Relaxed structures: DyCoAl2

In DyCoAl2, every Dy atom was replaced by Y or Lu. Each began in the structure of DyCoAl2, and the atoms and the lattice relaxed within its symmetry.

LuCoAl2 (Cmcm), relaxed in r2SCAN:
{"group": "Cmcm", "cell": {"a": 3.98, "b": 9.677, "c": 6.926}, "sites": [["Al", "8f", 0, 0.3425, 0.5554], ["Co", "4c", 0, 0.2155, 0.25], ["Lu", "4c", 0, 0.0617, 0.75]]}

LuCoAl2 (Cmcm), relaxed in HSE06:
{"group": "Cmcm", "cell": {"a": 3.947, "b": 9.822, "c": 6.943}, "sites": [["Al", "8f", 0, 0.3395, 0.555], ["Co", "4c", 0, 0.2155, 0.25], ["Lu", "4c", 0, 0.0584, 0.75]]}
